Relaxed structures: InGa2Te2Se

In InGa2Te2Se, a fraction x of the Te atoms was replaced by S. Every composition used one cell of 12 atoms with 4 of these sites, and the atoms and the lattice relaxed.

InGa2Te2Se (Cm), relaxed in r2SCAN+D3(BJ) (VASP):
{"group": "Cm", "cell": {"a": 17.406, "b": 4.069, "c": 10.966, "beta": 109.03}, "sites": [["Ga", "2a", 0.0676, 0.5, 0.0858], ["Ga", "2a", 0.14, 0, 0.399], ["Ga", "2a", 0.2503, 0, 0.3055], ["Ga", "2a", 0.4345, 0, 0.9239], ["In", "2a", 0.2411, 0.5, 0.6918], ["In", "2a", 0.3684, 0.5, 0.5973], ["Se", "2a", 0.0552, 0.5, 0.3031], ["Se", "2a", 0.4618, 0, 0.7154], ["Te", "2a", 0.1246, 0, 0.6328], ["Te", "2a", 0.1603, 0, 0.0568], ["Te", "2a", 0.3418, 0.5, 0.9545], ["Te", "2a", 0.3543, 0.5, 0.3341]]}

InGa2Te2Se (Cm), relaxed in rev-vdW-DF2 (VASP):
{"group": "Cm", "cell": {"a": 17.333, "b": 4.111, "c": 10.899, "beta": 107.86}, "sites": [["Ga", "2a", 0.0664, 0.5, 0.0751], ["Ga", "2a", 0.2484, 0.5, 0.6975], ["Ga", "2a", 0.3597, 0.5, 0.5986], ["Ga", "2a", 0.4323, 0, 0.9147], ["In", "2a", 0.1315, 0, 0.4055], ["In", "2a", 0.2596, 0, 0.3057], ["Se", "2a", 0.0374, 0.5, 0.2875], ["Se", "2a", 0.4458, 0, 0.6934], ["Te", "2a", 0.1433, 0, 0.6714], ["Te", "2a", 0.1602, 0, 0.0417], ["Te", "2a", 0.3386, 0.5, 0.9477], ["Te", "2a", 0.3767, 0.5, 0.3611]]}

In2Ga4Te3SSe2 (Cm), relaxed in rev-vdW-DF2 (VASP):
{"group": "Cm", "cell": {"a": 17.372, "b": 4.016, "c": 10.474, "beta": 105.95}, "sites": [["Ga", "2a", 0.0723, 0.5, 0.0762], ["Ga", "2a", 0.2542, 0.5, 0.7034], ["Ga", "2a", 0.3595, 0.5, 0.5848], ["Ga", "2a", 0.4416, 0, 0.9091], ["In", "2a", 0.1271, 0, 0.4183], ["In", "2a", 0.2478, 0, 0.2963], ["S", "2a", 0.1506, 0, 0.0612], ["Se", "2a", 0.0343, 0.5, 0.2938], ["Se", "2a", 0.4483, 0, 0.6745], ["Te", "2a", 0.1501, 0, 0.6967], ["Te", "2a", 0.3492, 0.5, 0.9545], ["Te", "2a", 0.365, 0.5, 0.3311]]}

InGa2TeSSe (Cm), relaxed in rev-vdW-DF2 (VASP):
{"group": "Cm", "cell": {"a": 17.069, "b": 3.939, "c": 10.292, "beta": 105.74}, "sites": [["Ga", "2a", 0.0637, 0.5, 0.0823], ["Ga", "2a", 0.2481, 0.5, 0.695], ["Ga", "2a", 0.3599, 0.5, 0.5835], ["Ga", "2a", 0.4333, 0, 0.9109], ["In", "2a", 0.1331, 0, 0.4199], ["In", "2a", 0.2613, 0, 0.3055], ["S", "2a", 0.1619, 0, 0.6752], ["S", "2a", 0.36, 0.5, 0.3543], ["Se", "2a", 0.0322, 0.5, 0.3086], ["Se", "2a", 0.4505, 0, 0.676], ["Te", "2a", 0.1592, 0, 0.0357], ["Te", "2a", 0.3368, 0.5, 0.953]]}

In2Ga4TeS3Se2 (Cm), relaxed in rev-vdW-DF2 (VASP):
{"group": "Cm", "cell": {"a": 16.702, "b": 3.843, "c": 9.975, "beta": 103.7}, "sites": [["Ga", "2a", 0.073, 0.5, 0.0783], ["Ga", "2a", 0.2492, 0.5, 0.7017], ["Ga", "2a", 0.3593, 0.5, 0.5738], ["Ga", "2a", 0.4415, 0, 0.9055], ["In", "2a", 0.1265, 0, 0.4295], ["In", "2a", 0.2537, 0, 0.3007], ["S", "2a", 0.1572, 0, 0.0584], ["S", "2a", 0.1602, 0, 0.6911], ["S", "2a", 0.3553, 0.5, 0.3355], ["Se", "2a", 0.0272, 0.5, 0.3059], ["Se", "2a", 0.4539, 0, 0.6601], ["Te", "2a", 0.3429, 0.5, 0.9594]]}

InGa2S2Se (Cm), relaxed in rev-vdW-DF2 (VASP):
{"group": "Cm", "cell": {"a": 16.908, "b": 3.74, "c": 9.719, "beta": 103.49}, "sites": [["Ga", "2a", 0.062, 0.5, 0.0861], ["Ga", "2a", 0.2602, 0.5, 0.707], ["Ga", "2a", 0.363, 0.5, 0.5646], ["Ga", "2a", 0.4329, 0, 0.9073], ["In", "2a", 0.1313, 0, 0.442], ["In", "2a", 0.2489, 0, 0.2918], ["S", "2a", 0.144, 0, 0.0535], ["S", "2a", 0.1728, 0, 0.7097], ["S", "2a", 0.3489, 0.5, 0.9336], ["S", "2a", 0.3515, 0.5, 0.3175], ["Se", "2a", 0.0272, 0.5, 0.3266], ["Se", "2a", 0.4572, 0, 0.6602]]}
